Relaxed structures: HfIr2Zn

One point defect at a time was put into HfIr2Zn: Zn vacancy; Hf vacancy; Ir vacancy. The perfect cell has 32 atoms. Its lattice was held, and the atoms relaxed.

A neutral Zn vacancy in HfIr2Zn (Fm-3m), 32-atom cell, relaxed in r2SCAN (our DFT code):
{"group": "Fm-3m", "cell": {"a": 12.539}, "sites": [["Hf", "8c", 0.25, 0.25, 0.25], ["Hf", "24e", 0, 0, 0.2519], ["Ir", "32f", 0.1245, 0.1245, 0.3755], ["Ir", "32f", 0.1248, 0.1248, 0.1248], ["Zn", "4a", 0, 0, 0], ["Zn", "24d", 0, 0.25, 0.25]]}

A neutral Zn vacancy in HfIr2Zn (Fm-3m), 32-atom cell, relaxed in PBEsol (Quantum ESPRESSO):
{"group": "Fm-3m", "cell": {"a": 12.47}, "sites": [["Hf", "8c", 0.25, 0.25, 0.25], ["Hf", "24e", 0, 0, 0.2517], ["Ir", "32f", 0.1243, 0.1243, 0.3757], ["Ir", "32f", 0.1249, 0.1249, 0.1249], ["Zn", "4a", 0, 0, 0], ["Zn", "24d", 0, 0.25, 0.25]]}

A neutral Zn vacancy in HfIr2Zn (Fm-3m), 32-atom cell, relaxed in r2SCAN+SOC (our DFT code):
{"group": "Fm-3m", "cell": {"a": 12.537}, "sites": [["Hf", "8c", 0.25, 0.25, 0.25], ["Hf", "24e", 0, 0, 0.2519], ["Ir", "32f", 0.1244, 0.1244, 0.3756], ["Ir", "32f", 0.1248, 0.1248, 0.1248], ["Zn", "4a", 0, 0, 0], ["Zn", "24d", 0, 0.25, 0.25]]}

A neutral Hf vacancy in HfIr2Zn (Fm-3m), 32-atom cell, relaxed in r2SCAN (our DFT code):
{"group": "Fm-3m", "cell": {"a": 12.539}, "sites": [["Hf", "4b", 0, 0, 0.5], ["Hf", "24d", 0, 0.25, 0.25], ["Ir", "32f", 0.1218, 0.1218, 0.1218], ["Ir", "32f", 0.1242, 0.1242, 0.3758], ["Zn", "8c", 0.25, 0.25, 0.25], ["Zn", "24e", 0, 0, 0.2463]]}

A neutral Hf vacancy in HfIr2Zn (Fm-3m), 32-atom cell, relaxed in PBEsol (Quantum ESPRESSO):
{"group": "Fm-3m", "cell": {"a": 12.47}, "sites": [["Hf", "4b", 0, 0, 0.5], ["Hf", "24d", 0, 0.25, 0.25], ["Ir", "32f", 0.1213, 0.1213, 0.1213], ["Ir", "32f", 0.1243, 0.1243, 0.3757], ["Zn", "8c", 0.25, 0.25, 0.25], ["Zn", "24e", 0, 0, 0.2472]]}

A neutral Hf vacancy in HfIr2Zn (Fm-3m), 32-atom cell, relaxed in r2SCAN+SOC (our DFT code):
{"group": "Fm-3m", "cell": {"a": 12.537}, "sites": [["Hf", "4b", 0, 0, 0.5], ["Hf", "24d", 0, 0.25, 0.25], ["Ir", "32f", 0.1217, 0.1217, 0.1217], ["Ir", "32f", 0.1242, 0.1242, 0.3758], ["Zn", "8c", 0.25, 0.25, 0.25], ["Zn", "24e", 0, 0, 0.2465]]}

A neutral Ir vacancy in HfIr2Zn (Fm-3m), 32-atom cell, relaxed in r2SCAN (our DFT code):
{"group": "F-43m", "cell": {"a": 12.539}, "sites": [["Hf", "16e", 0.1201, 0.1201, 0.1201], ["Hf", "16e", 0.125, 0.125, 0.625], ["Ir", "4b", 0, 0, 0.5], ["Ir", "4c", 0.25, 0.25, 0.25], ["Ir", "4d", 0.25, 0.25, 0.75], ["Ir", "24f", 0, 0, 0.2514], ["Ir", "24g", 0.0009, 0.25, 0.25], ["Zn", "16e", 0.123, 0.123, 0.877], ["Zn", "16e", 0.1259, 0.1259, 0.3741]]}

A neutral Ir vacancy in HfIr2Zn (Fm-3m), 32-atom cell, relaxed in PBEsol (Quantum ESPRESSO):
{"group": "F-43m", "cell": {"a": 12.47}, "sites": [["Hf", "16e", 0.1199, 0.3801, 0.3801], ["Hf", "16e", 0.1251, 0.1251, 0.6251], ["Ir", "4b", 0, 0, 0.5], ["Ir", "4c", 0.25, 0.25, 0.25], ["Ir", "4d", 0.25, 0.25, 0.75], ["Ir", "24f", 0, 0, 0.2518], ["Ir", "24g", 0.001, 0.25, 0.25], ["Zn", "16e", 0.1228, 0.1228, 0.8772], ["Zn", "16e", 0.1259, 0.1259, 0.3741]]}

A neutral Ir vacancy in HfIr2Zn (Fm-3m), 32-atom cell, relaxed in r2SCAN+SOC (our DFT code):
{"group": "F-43m", "cell": {"a": 12.537}, "sites": [["Hf", "16e", 0.1199, 0.1199, 0.1199], ["Hf", "16e", 0.1251, 0.1251, 0.6251], ["Ir", "4b", 0, 0, 0.5], ["Ir", "4c", 0.25, 0.25, 0.25], ["Ir", "4d", 0.25, 0.25, 0.75], ["Ir", "24f", 0, 0, 0.2516], ["Ir", "24g", 0.001, 0.25, 0.25], ["Zn", "16e", 0.1229, 0.3771, 0.6229], ["Zn", "16e", 0.1259, 0.1259, 0.3741]]}
